Trigonal CdZn4S2Te3 from first principles

The starting structure is that of ZnTe (F-43m), with 2/5 of the Te replaced by S and 1/5 of the Zn replaced by Cd in one ordered arrangement.

How was it computed?
HSE06: hybrid DFT (our DFT code), gave the structure
r2SCAN: meta-GGA DFT (our DFT code), relaxed for itself
r2SCAN+D3(BJ)+SOC: meta-GGA DFT (our DFT code), at the HSE06 geometry

Computing times, on virtual CPUs of a shared AMD EPYC server
Method | k-points | One run
HSE06 (our DFT code) | 7×7×7 | 63 s on 16 CPUs
HSE06 (VASP) | 4×4×4 | not given
r2SCAN (our DFT code) | 7×7×7 | 87 s on 2 CPUs
MS1 (VASP) | 7×7×7 | not given
r2SCAN+D3(BJ)+SOC (our DFT code) | 7×7×7 | 3.5 min on 2 CPUs
HISS+SOC (our DFT code) | 4×4×4 | 4.2 min on 12 CPUs
One run is the wall time to compute the 10-atom cell from scratch, at fixed geometry with those k-points, plus any analysis of its bands, orbitals and charges, which differs between methods. Semilocal runs correct the energies, forces and stresses of HSE06 (VASP) and HISS+SOC (our DFT code) for a coarse k-mesh, and a single run's time leaves them out.

The formation energy's elemental references include the S8 molecule.

Where are the atoms?
data_CdZn4S2Te3
_symmetry_space_group_name_H-M 'R3m'
_symmetry_Int_Tables_number 160
_cell_length_a 4.216
_cell_length_b 4.216
_cell_length_c 51.493
_cell_angle_alpha 90
_cell_angle_beta 90
_cell_angle_gamma 120
loop_
_atom_site_label
_atom_site_fract_x
_atom_site_fract_y
_atom_site_fract_z
S1 0 0 0.9514
S2 0 0 0.7459
Zn1 0 0 0.2969
Zn2 0 0 0.9059
Zn3 0 0 0.5023
Zn4 0 0 0.7005
Cd1 0 0 0.0952
Te1 0 0 0.5536
Te2 0 0 0.1501
Te3 0 0 0.3483

What does the calculation predict?
Band gap (eV): HSE06 gives 1.33, r2SCAN gives 0.89, r2SCAN+D3(BJ)+SOC gives 0.59
Formation energy (eV/atom): HSE06 gives −0.685, r2SCAN gives −0.665
Volume per atom (Å³): HSE06 gives 26.42, r2SCAN gives 26.07
Harmonic-mean electron mass (m_e): r2SCAN gives 0.156, r2SCAN+D3(BJ)+SOC gives 0.145

In HSE06 the gap is direct; the valence edge is mainly Te p; the conduction edge is mainly Zn s and S s. LDA in the program VASP disagrees on the band gap, giving 0.23 eV.

What is known of its stability?
At 0 K, PBEsol in our DFT code finds no imaginary vibration at the zone centre.